Relaxed structures: La2PtAu

In La2PtAu, every Pt atom was replaced by Cu, Rh or Ag. Each began in the structure of La2PtAu, and the atoms and the lattice relaxed within its symmetry.

La2PtAu (Amm2), relaxed in r2SCAN (our DFT code):
{"group": "Amm2", "cell": {"a": 4.626, "b": 4.005, "c": 11.426}, "sites": [["Au", "2b", 0.5, 0, 0.5483], ["La", "2a", 0, 0, 0.9988], ["La", "2b", 0.5, 0, 0.2706], ["Pt", "2a", 0, 0, 0.7301]]}

La2PtAu (Amm2), relaxed in BEEF-vdW (VASP):
{"group": "Amm2", "cell": {"a": 4.76, "b": 4.032, "c": 11.415}, "sites": [["Au", "2b", 0.5, 0, 0.5465], ["La", "2a", 0, 0, 0.9992], ["La", "2b", 0.5, 0, 0.2703], ["Pt", "2a", 0, 0, 0.7319]]}

La2CuAu (Amm2), relaxed in PBEsol (our DFT code):
{"group": "Amm2", "cell": {"a": 4.629, "b": 3.926, "c": 11.168}, "sites": [["Au", "2b", 0.5, 0, 0.5638], ["Cu", "2a", 0, 0, 0.7105], ["La", "2a", 0, 0, 0.9978], ["La", "2b", 0.5, 0, 0.2758]]}

La2CuAu (Amm2), relaxed in BEEF-vdW (VASP):
{"group": "Amm2", "cell": {"a": 4.815, "b": 3.992, "c": 11.418}, "sites": [["Au", "2b", 0.5, 0, 0.5586], ["Cu", "2a", 0, 0, 0.7164], ["La", "2a", 0, 0, 0.9984], ["La", "2b", 0.5, 0, 0.2745]]}

La2RhAu (Amm2), relaxed in PBEsol (our DFT code):
{"group": "Amm2", "cell": {"a": 4.528, "b": 4.062, "c": 10.715}, "sites": [["Au", "2b", 0.5, 0, 0.5551], ["La", "2a", 0, 0, 0.9851], ["La", "2b", 0.5, 0, 0.2696], ["Rh", "2a", 0, 0, 0.7381]]}

La2RhAu (Amm2), relaxed in BEEF-vdW (VASP):
{"group": "Amm2", "cell": {"a": 4.67, "b": 4.121, "c": 11.081}, "sites": [["Au", "2b", 0.5, 0, 0.552], ["La", "2a", 0, 0, 0.9869], ["La", "2b", 0.5, 0, 0.2684], ["Rh", "2a", 0, 0, 0.7406]]}

La2AgAu (Amm2), relaxed in PBEsol (our DFT code):
{"group": "Amm2", "cell": {"a": 4.807, "b": 3.928, "c": 11.406}, "sites": [["Ag", "2a", 0, 0, 0.7162], ["Au", "2b", 0.5, 0, 0.5571], ["La", "2a", 0, 0, 0.9991], ["La", "2b", 0.5, 0, 0.2756]]}

La2AgAu (Amm2), relaxed in BEEF-vdW (VASP):
{"group": "Amm2", "cell": {"a": 4.994, "b": 4.005, "c": 11.659}, "sites": [["Ag", "2a", 0, 0, 0.7201], ["Au", "2b", 0.5, 0, 0.5532], ["La", "2a", 0, 0, 0.9996], ["La", "2b", 0.5, 0, 0.275]]}

La2CuAu (Amm2), held on the lattice of La2PtAu, relaxed in r2SCAN (our DFT code):
{"group": "Amm2", "cell": {"a": 4.624, "b": 4.007, "c": 11.427}, "sites": [["Au", "2b", 0.5, 0, 0.5613], ["Cu", "2a", 0, 0, 0.7129], ["La", "2a", 0, 0, 0.0009], ["La", "2b", 0.5, 0, 0.2728]]}

La2CuAu (Amm2), held on the lattice of La2PtAu, relaxed in PBEsol (our DFT code):
{"group": "Amm2", "cell": {"a": 4.599, "b": 3.956, "c": 11.184}, "sites": [["Au", "2b", 0.5, 0, 0.564], ["Cu", "2a", 0, 0, 0.7104], ["La", "2a", 0, 0, 0.9978], ["La", "2b", 0.5, 0, 0.2757]]}

La2CuAu (Amm2), held on the lattice of La2PtAu, relaxed in BEEF-vdW (VASP):
{"group": "Amm2", "cell": {"a": 4.758, "b": 4.032, "c": 11.42}, "sites": [["Au", "2b", 0.5, 0, 0.5594], ["Cu", "2a", 0, 0, 0.7158], ["La", "2a", 0, 0, 0.998], ["La", "2b", 0.5, 0, 0.2747]]}
